Cubic AgSnSb from first principles

This crystal was modelled from CuSnSb (F-43m) by replacing Cu by Ag.

How was it computed?
r2SCAN: meta-GGA DFT (VASP), gave the structure
PBEsol: plane-wave DFT (VASP), relaxed for itself
RPA@r2SCAN: random-phase approximation (VASP), at the r2SCAN geometry
PET-OMAD-S: machine-learned potential, relaxed for itself

Computing times, on virtual CPUs of a shared Intel Xeon server
Method | k-points | One run
r2SCAN (VASP) | 10×10×10 | not given
r2SCAN (GPAW) | 10×10×10 | 2.2 min on 2 CPUs
PBEsol (VASP) | 10×10×10 | not given
TASK (VASP) | 10×10×10 | not given
r2SCAN+D3(BJ) (GPAW) | 10×10×10 | 2.5 min on 2 CPUs
HSE06 (VASP) | 10×10×10 | not given
sX-LDA (VASP) | 10×10×10 | not given
RPA@r2SCAN (VASP) | n/a | not given
PET-OMAD-S | n/a | under 1 s on 1 CPU
One run is the wall time to compute the 3-atom cell from scratch, at fixed geometry with those k-points, plus any analysis of its bands, orbitals and charges, which differs between methods. HSE06 (VASP) takes its exact exchange from every second k-point along each axis. sX-LDA (VASP) takes its exact exchange from every second k-point along each axis. The RPA's time for a cell covers about twenty starts of its program, on the primitive cell and several k-meshes, which count as one run.

The RPA's numerical error is about 5 meV per atom in a crystal with a clear gap and 15 in one without, or at times three times that, so it doesn't resolve smaller differences.

Where are the atoms?
The crystal is cubic (F-43m). Its primitive cell in extended XYZ format, in Å:
3
Lattice="0 3.4032 3.4032 3.4032 0 3.4032 3.4032 3.4032 0" pbc="T T T"
Ag 0 0 0
Sn 5.105 5.105 5.105
Sb 1.702 1.702 1.702

What does the calculation predict?
Property | r2SCAN | PBEsol | RPA@r2SCAN | PET-OMAD-S
Formation energy (eV/atom) | 0.123 | 0.029 | 0.128 | 0.056
Volume per atom (Å³) | 26.28 | 25.41 | n/a | 25.39
Bulk modulus (GPa) | 63 | 68 | n/a | n/a
Shear modulus (GPa) | 6 | 13 | n/a | n/a
Debye temperature from elasticity (K) | 107 | 148 | n/a | n/a
Highest TO phonon at Γ (cm⁻¹) | n/a | 113 | n/a | 105

It has no band gap in r2SCAN. It has none in HSE06 either.

What is known of its stability?
At 0 K, PBEsol finds no imaginary vibration at the zone centre, though PET-OMAD-S finds almost no stiffness against one strain. In r2SCAN it is unstable against its elements.